Crystal record: SnAl2C2 (P-3m1)

SnAl2C2 was derived from MgAl2C2 (P-3m1) by replacing Mg by Sn.

How was it computed?
r2SCAN: meta-GGA DFT (VASP), gave the structure
PBEsol: plane-wave DFT (Quantum ESPRESSO), relaxed for itself
SevenNet-l3i5: machine-learned potential, relaxed for itself
LAK: meta-GGA DFT (VASP), relaxed for itself

Computing times, on virtual CPUs of a shared server
Method | k-points | One run
r2SCAN (VASP) | 13×13×7 | not given
r2SCAN (GPAW) | 13×13×7 | 4.1 min on 2 CPUs
PBEsol (Quantum ESPRESSO) | 13×13×7 | not given
LAK (VASP) | 13×13×7 | not given
SevenNet-l3i5 | n/a | under 1 s on 1 CPU
One run is the wall time to compute the 5-atom cell from scratch, at fixed geometry with those k-points, plus any analysis of its bands, orbitals and charges, which differs between methods.

A machine-learned potential finds that this structure, once disturbed, distorts and gains at least 89 meV per atom. The density of states is a broadened average over interpolated bands, and can be 20% or more from the value at the Fermi level itself. The formation energy's elemental references include diamond-cubic C.

Where are the atoms?
The crystal is trigonal (P-3m1). Its primitive cell in JSON:
{"lattice_angstrom": [[3.425, 0.0, 0.0], [-1.7125, 2.9662, 0.0], [0.0, 0.0, 6.8122]], "species": ["C", "C", "Sn", "Al", "Al"], "fractional": [[0.3333, 0.6667, 0.3161], [0.6667, 0.3333, 0.6839], [0.0, 0.0, 0.0], [0.6667, 0.3333, 0.3628], [0.3333, 0.6667, 0.6372]]}

What is known of its stability?
At 0 K, SevenNet-l3i5 finds it unstable, with imaginary vibration at the zone centre (down to 149i cm⁻¹). In r2SCAN it is unstable against its elements.

What does the calculation predict?
Formation energy (eV/atom): r2SCAN gives 0.337, PBEsol gives 0.379, SevenNet-l3i5 gives 0.377, LAK gives 0.443
Volume per atom (Å³): r2SCAN gives 13.84, PBEsol gives 13.69, SevenNet-l3i5 gives 13.55, LAK gives 14.13
Bulk modulus (GPa): SevenNet-l3i5 gives 98
Density of states at E_F (states/eV per atom): r2SCAN gives 0.23, PBEsol gives 0.23, LAK gives 0.23

It has no band gap in r2SCAN, and the states at the Fermi level are mainly C p and Sn p.